Relaxed structures: NiAs

The crystal structure of NiAs was changed from Cmc21 to P63/mmc, zinc blende or wurtzite. The composition was held, and the atoms and the lattice relaxed within each structure's symmetry.

NiAs (Cmc21), relaxed in PBEsol:
{"group": "Cmc2_1", "cell": {"a": 10.788, "b": 6.223, "c": 4.956}, "sites": [["As", "4a", 0, 0.3328, 0.7653], ["As", "8b", 0.1667, 0.1666, 0.2423], ["Ni", "4a", 0, 0.012, 0.5001], ["Ni", "8b", 0.1662, 0.4936, 0.5]]}

NiAs (F-43m), unstable to distortion according to a learned potential, relaxed in PBEsol:
{"group": "F-43m", "cell": {"a": 5.214}, "sites": [["As", "4d", 0.25, 0.25, 0.75], ["Ni", "4a", 0, 0, 0]]}

NiAs (P63/mmc), started as wurtzite, unstable to distortion according to a learned potential, relaxed in PBEsol:
{"group": "P6_3/mmc", "cell": {"a": 3.983, "c": 4.808}, "sites": [["As", "2c", "1/3", "2/3", 0.25], ["Ni", "2d", "1/3", "2/3", 0.75]]}
